Relaxed structures: PbGe7

A uniaxial stress strained PbGe7 along [0001]. Positive strain is tensile. The atoms and the rest of the lattice relaxed, so that the only stress is the imposed one.

PbGe7 (P3m1), -2% uniaxial strain along [0001], relaxed in PBE (GPAW):
{"group": "P3m1", "cell": {"a": 4.186, "c": 13.578}, "sites": [["Ge", "1a", 0, 0, 0.1094], ["Ge", "1a", 0, 0, 0.4062], ["Ge", "1a", 0, 0, 0.5882], ["Ge", "1b", "1/3", "2/3", 0.6444], ["Ge", "1b", "1/3", "2/3", 0.8272], ["Ge", "1c", "2/3", "1/3", 0.1654], ["Ge", "1c", "2/3", "1/3", 0.35], ["Pb", "1a", 0, 0, 0.9092]]}

PbGe7 (P3m1), -1% uniaxial strain along [0001], relaxed in PBE (GPAW):
{"group": "P3m1", "cell": {"a": 4.176, "c": 13.716}, "sites": [["Ge", "1a", 0, 0, 0.1089], ["Ge", "1a", 0, 0, 0.4068], ["Ge", "1a", 0, 0, 0.5878], ["Ge", "1b", "1/3", "2/3", 0.6448], ["Ge", "1b", "1/3", "2/3", 0.8265], ["Ge", "1c", "2/3", "1/3", 0.166], ["Ge", "1c", "2/3", "1/3", 0.3496], ["Pb", "1a", 0, 0, 0.9096]]}

PbGe7 (P3m1), +1% uniaxial strain along [0001], relaxed in PBE (GPAW):
{"group": "P3m1", "cell": {"a": 4.161, "c": 13.993}, "sites": [["Ge", "1a", 0, 0, 0.1085], ["Ge", "1a", 0, 0, 0.4077], ["Ge", "1a", 0, 0, 0.5869], ["Ge", "1b", "1/3", "2/3", 0.6452], ["Ge", "1b", "1/3", "2/3", 0.8253], ["Ge", "1c", "2/3", "1/3", 0.167], ["Ge", "1c", "2/3", "1/3", 0.3491], ["Pb", "1a", 0, 0, 0.9102]]}

PbGe7 (P3m1), +2% uniaxial strain along [0001], relaxed in PBE (GPAW):
{"group": "P3m1", "cell": {"a": 4.153, "c": 14.132}, "sites": [["Ge", "1a", 0, 0, 0.1085], ["Ge", "1a", 0, 0, 0.408], ["Ge", "1a", 0, 0, 0.5863], ["Ge", "1b", "1/3", "2/3", 0.6453], ["Ge", "1b", "1/3", "2/3", 0.8246], ["Ge", "1c", "2/3", "1/3", 0.1676], ["Ge", "1c", "2/3", "1/3", 0.349], ["Pb", "1a", 0, 0, 0.9106]]}

PbGe7 (P3m1), +2% uniaxial strain along [0001], other dimensions held, relaxed in PBE (GPAW):
{"group": "P3m1", "cell": {"a": 4.168, "c": 14.132}, "sites": [["Ge", "1a", 0, 0, 0.1085], ["Ge", "1a", 0, 0, 0.408], ["Ge", "1a", 0, 0, 0.5865], ["Ge", "1b", "1/3", "2/3", 0.6453], ["Ge", "1b", "1/3", "2/3", 0.8249], ["Ge", "1c", "2/3", "1/3", 0.1674], ["Ge", "1c", "2/3", "1/3", 0.3491], ["Pb", "1a", 0, 0, 0.9103]]}
